Relaxed structures: SnGeSi2O8

One point defect at a time was put into SnGeSi2O8: O vacancy (site 3 of 4); Si vacancy (site 1 of 2); H interstitial. The perfect cell has 36 atoms. Its lattice was held, and the atoms relaxed.

A neutral O vacancy (site 3 of 4) in SnGeSi2O8 (Imm2), 36-atom cell, relaxed in PBEsol:
35
Lattice="0 6.1642 0 6.3158 0 0 3.1579 3.0821 -8.6222" pbc="T T T"
O 8.265 3.082 -8.382
O 6.19 4.268 -7.391
O 6.19 8.061 -7.391
Ge 6.276 6.164 -7.204
O 3.123 4.918 -7.051
O 3.123 7.41 -7.051
Si 2.925 3.082 -7.002
O 4.193 3.082 -5.84
Sn 6.17 3.082 -5.759
Si 3.151 6.164 -5.758
O 8.184 3.082 -5.713
O 5.105 6.164 -5.713
O 7.496 6.164 -5.721
O 3.178 4.949 -4.497
O 3.178 7.379 -4.497
Ge 3.101 3.082 -4.263
Si 6.347 6.164 -4.269
O 6.293 1.86 -4.177
O 6.293 4.304 -4.177
O 1.297 6.164 -3.071
Si 6.312 3.082 -2.882
Sn 3.318 6.164 -2.891
O 5.275 6.164 -2.938
O 1.95 3.082 -2.783
O 4.312 3.082 -2.806
O 6.285 1.885 -1.644
O 6.285 4.28 -1.644
Si 3.158 3.082 -1.401
Ge 6.78 6.164 -1.379
O 3.21 1.212 -1.265
O 3.21 4.952 -1.265
O 1.982 3.082 -0.098
O 4.291 3.082 -0.051
Si 3.444 0 -0.001
Sn 6.292 3.082 -0.047

A neutral Si vacancy (site 1 of 2) in SnGeSi2O8 (Imm2), 36-atom cell, spin-polarized, relaxed in PBEsol:
35
Lattice="0 6.1642 0 6.3158 0 0 3.1579 3.0821 -8.6222" pbc="T T T"
Sn 3.158 6.164 -8.572
O 6.316 4.288 -7.368
O 6.316 8.041 -7.368
Ge 6.316 6.164 -7.187
O 3.158 4.993 -6.928
O 3.158 7.336 -6.928
Sn 6.316 3.082 -5.754
O 4.334 3.082 -5.727
O 8.297 3.082 -5.727
Si 3.158 6.164 -5.691
O 5.137 6.164 -5.656
O 7.495 6.164 -5.656
O 3.158 4.955 -4.442
O 3.158 7.374 -4.442
Ge 3.158 3.082 -4.337
Si 6.316 6.164 -4.285
O 6.316 1.853 -4.131
O 6.316 4.311 -4.131
O 1.154 6.164 -2.97
O 5.162 6.164 -2.97
Si 6.316 3.082 -2.854
Sn 3.158 6.164 -2.862
O 1.962 3.082 -2.786
O 4.354 3.082 -2.786
O 6.316 1.882 -1.58
O 6.316 4.282 -1.58
Si 3.158 3.082 -1.417
Ge 6.316 6.164 -1.443
O 3.158 1.279 -1.315
O 3.158 4.885 -1.315
O 1.379 6.164 -0.208
O 4.936 6.164 -0.208
O 2.004 3.082 -0.068
O 4.312 3.082 -0.068
Si 3.158 6.164 -0.035

A neutral H interstitial in SnGeSi2O8 (Imm2), 36-atom cell, relaxed in PBEsol:
37
Lattice="0 6.1642 0 6.3158 0 0 3.1579 3.0821 -8.6222" pbc="T T T"
Sn 9.441 6.25 -8.62
Si 6.586 9.21 -8.577
O 8.29 3.042 -8.411
O 4.389 3.239 -8.369
H 4.608 4.208 -8.409
O 6.387 4.29 -7.329
O 6.294 8.025 -7.334
Ge 6.325 6.162 -7.184
Si 3.108 3.112 -7.051
O 3.121 4.978 -7.017
O 3.194 7.437 -7.004
O 4.287 3.13 -5.769
O 8.286 3.086 -5.758
Sn 6.279 3.082 -5.734
Si 3.157 6.183 -5.726
O 5.12 6.157 -5.698
O 7.508 6.197 -5.687
O 3.137 4.967 -4.468
O 3.171 7.385 -4.465
Ge 3.138 3.092 -4.276
Si 6.306 6.172 -4.332
O 6.286 1.868 -4.15
O 6.316 4.317 -4.156
O 1.158 6.198 -3.042
O 5.122 6.167 -3.046
Si 6.235 3.096 -2.879
Sn 3.13 6.162 -2.86
O 2.004 3.069 -2.764
O 4.368 3.102 -2.784
O 6.297 1.93 -1.596
O 6.342 4.303 -1.626
Ge 6.281 6.199 -1.577
Si 3.163 3.076 -1.401
O 3.233 1.194 -1.238
O 3.173 4.936 -1.24
O 1.982 2.988 -0.062
O 4.3 3.101 -0.067
